Relaxed structures: C12H10CuN12

In C12H10CuN12, every Cu atom was replaced by Ag or Au. Each began in the structure of C12H10CuN12, and the atoms and the lattice relaxed within its symmetry.

C12H10AgN12 (P-1), relaxed in rVV10:
{"group": "P-1", "cell": {"a": 6.35, "b": 7.603, "c": 9.29, "alpha": 100.18, "beta": 99.04, "gamma": 112.93}, "sites": [["Ag", "1a", 0, 0, 0], ["C", "2i", 0.1205, 0.162, 0.3505], ["C", "2i", 0.165, 0.64, 0.9012], ["C", "2i", 0.2529, 0.23, 0.4974], ["C", "2i", 0.2544, 0.3696, 0.8763], ["C", "2i", 0.4333, 0.1296, 0.2687], ["C", "2i", 0.4872, 0.2459, 0.5244], ["H", "2i", 0.0597, 0.8523, 0.6776], ["H", "2i", 0.1803, 0.2731, 0.5887], ["H", "2i", 0.2038, 0.6792, 0.3193], ["H", "2i", 0.4419, 0.6853, 0.2438], ["H", "2i", 0.4998, 0.9156, 0.8256], ["N", "2i", 0.1454, 0.4698, 0.8284], ["N", "2i", 0.1742, 0.7973, 0.9514], ["N", "2i", 0.2096, 0.11, 0.2346], ["N", "2i", 0.3388, 0.2607, 0.9012], ["N", "2i", 0.3709, 0.6887, 0.3353], ["N", "2i", 0.4243, 0.8036, 0.5932]]}
